Relaxed structures: Cs2SiS3

A uniaxial stress strained Cs2SiS3 along [100]. Positive strain is tensile. The atoms and the rest of the lattice relaxed, so that the only stress is the imposed one.

Cs2SiS3 (C2/m), +1% uniaxial strain along [100], relaxed in HSE06 (VASP):
{"group": "C2/m", "cell": {"a": 14.079, "b": 7.215, "c": 10.158, "beta": 126.5}, "sites": [["Cs", "4i", 0.0801, 0, 0.3605], ["Cs", "4i", 0.1957, 0.5, 0.8132], ["S", "4g", 0, 0.2772, 0], ["S", "4i", 0.1107, 0.5, 0.3747], ["S", "4i", 0.2231, 0, 0.7818], ["Si", "4i", 0.1116, 0.5, 0.1714]]}

Cs2SiS3 (C2/m), +1% uniaxial strain along [100], relaxed in PBEsol (VASP):
{"group": "C2/m", "cell": {"a": 13.794, "b": 7.074, "c": 9.926, "beta": 126.16}, "sites": [["Cs", "4i", 0.0785, 0, 0.3578], ["Cs", "4i", 0.1967, 0.5, 0.8123], ["S", "4g", 0, 0.2707, 0], ["S", "4i", 0.1117, 0.5, 0.383], ["S", "4i", 0.2186, 0, 0.7793], ["Si", "4i", 0.113, 0.5, 0.1747]]}

Cs2SiS3 (C2/m), +1% uniaxial strain along [100], relaxed in r2SCAN (VASP):
{"group": "C2/m", "cell": {"a": 13.934, "b": 7.203, "c": 10.032, "beta": 126.02}, "sites": [["Cs", "4i", 0.0772, 0, 0.3563], ["Cs", "4i", 0.199, 0.5, 0.8116], ["S", "4g", 0, 0.276, 0], ["S", "4i", 0.1104, 0.5, 0.3788], ["S", "4i", 0.2218, 0, 0.7807], ["Si", "4i", 0.112, 0.5, 0.1735]]}

Cs2SiS3 (C2/m), +2% uniaxial strain along [100], relaxed in HSE06 (VASP):
{"group": "C2/m", "cell": {"a": 14.219, "b": 7.205, "c": 10.183, "beta": 126.89}, "sites": [["Cs", "4i", 0.0797, 0, 0.3599], ["Cs", "4i", 0.1941, 0.5, 0.8116], ["S", "4g", 0, 0.2769, 0], ["S", "4i", 0.1121, 0.5, 0.3754], ["S", "4i", 0.2245, 0, 0.7822], ["Si", "4i", 0.1117, 0.5, 0.1715]]}

Cs2SiS3 (C2/m), +2% uniaxial strain along [100], relaxed in PBEsol (VASP):
{"group": "C2/m", "cell": {"a": 13.931, "b": 7.066, "c": 9.959, "beta": 126.64}, "sites": [["Cs", "4i", 0.0777, 0, 0.357], ["Cs", "4i", 0.1952, 0.5, 0.8107], ["S", "4g", 0, 0.2703, 0], ["S", "4i", 0.1132, 0.5, 0.3837], ["S", "4i", 0.2198, 0, 0.7795], ["Si", "4i", 0.1132, 0.5, 0.1748]]}

Cs2SiS3 (C2/m), +2% uniaxial strain along [100], relaxed in r2SCAN (VASP):
{"group": "C2/m", "cell": {"a": 14.072, "b": 7.193, "c": 10.07, "beta": 126.52}, "sites": [["Cs", "4i", 0.0764, 0, 0.3555], ["Cs", "4i", 0.1978, 0.5, 0.8104], ["S", "4g", 0, 0.2756, 0], ["S", "4i", 0.1119, 0.5, 0.3794], ["S", "4i", 0.2229, 0, 0.7809], ["Si", "4i", 0.1122, 0.5, 0.1737]]}

Cs2SiS3 (C2/m), +3% uniaxial strain along [100], relaxed in HSE06 (VASP):
{"group": "C2/m", "cell": {"a": 14.358, "b": 7.198, "c": 10.191, "beta": 127.23}, "sites": [["Cs", "4i", 0.0795, 0, 0.3592], ["Cs", "4i", 0.1921, 0.5, 0.8093], ["S", "4g", 0, 0.2766, 0], ["S", "4i", 0.1136, 0.5, 0.3767], ["S", "4i", 0.226, 0, 0.7829], ["Si", "4i", 0.1118, 0.5, 0.1717]]}

Cs2SiS3 (C2/m), +3% uniaxial strain along [100], relaxed in PBEsol (VASP):
{"group": "C2/m", "cell": {"a": 14.067, "b": 7.057, "c": 9.987, "beta": 127.08}, "sites": [["Cs", "4i", 0.077, 0, 0.3563], ["Cs", "4i", 0.1937, 0.5, 0.8091], ["S", "4g", 0, 0.27, 0], ["S", "4i", 0.1148, 0.5, 0.3845], ["S", "4i", 0.221, 0, 0.78], ["Si", "4i", 0.1134, 0.5, 0.175]]}

Cs2SiS3 (C2/m), +3% uniaxial strain along [100], relaxed in r2SCAN (VASP):
{"group": "C2/m", "cell": {"a": 14.21, "b": 7.185, "c": 10.1, "beta": 126.98}, "sites": [["Cs", "4i", 0.0756, 0, 0.3546], ["Cs", "4i", 0.1964, 0.5, 0.8089], ["S", "4g", 0, 0.2753, 0], ["S", "4i", 0.1134, 0.5, 0.3801], ["S", "4i", 0.224, 0, 0.7811], ["Si", "4i", 0.1124, 0.5, 0.1739]]}

Cs2SiS3 (C2/m), +3% uniaxial strain along [100], other dimensions held, relaxed in HSE06 (VASP):
{"group": "C2/m", "cell": {"a": 14.358, "b": 7.224, "c": 10.239, "beta": 126.87}, "sites": [["Cs", "4i", 0.0819, 0, 0.3618], ["Cs", "4i", 0.1924, 0.5, 0.8119], ["S", "4g", 0, 0.2776, 0], ["S", "4i", 0.1119, 0.5, 0.3737], ["S", "4i", 0.2266, 0, 0.7837], ["Si", "4i", 0.111, 0.5, 0.1704]]}

Cs2SiS3 (C2/m), +3% uniaxial strain along [100], other dimensions held, relaxed in PBEsol (VASP):
{"group": "C2/m", "cell": {"a": 14.067, "b": 7.083, "c": 9.995, "beta": 126.46}, "sites": [["Cs", "4i", 0.0793, 0, 0.3588], ["Cs", "4i", 0.1927, 0.5, 0.8097], ["S", "4g", 0, 0.2711, 0], ["S", "4i", 0.1135, 0.5, 0.3826], ["S", "4i", 0.2221, 0, 0.7817], ["Si", "4i", 0.1126, 0.5, 0.1735]]}

Cs2SiS3 (C2/m), +3% uniaxial strain along [100], other dimensions held, relaxed in r2SCAN (VASP):
{"group": "C2/m", "cell": {"a": 14.21, "b": 7.211, "c": 10.1, "beta": 126.31}, "sites": [["Cs", "4i", 0.0778, 0, 0.3572], ["Cs", "4i", 0.1955, 0.5, 0.8093], ["S", "4g", 0, 0.2763, 0], ["S", "4i", 0.1121, 0.5, 0.3783], ["S", "4i", 0.2254, 0, 0.7832], ["Si", "4i", 0.1116, 0.5, 0.1724]]}
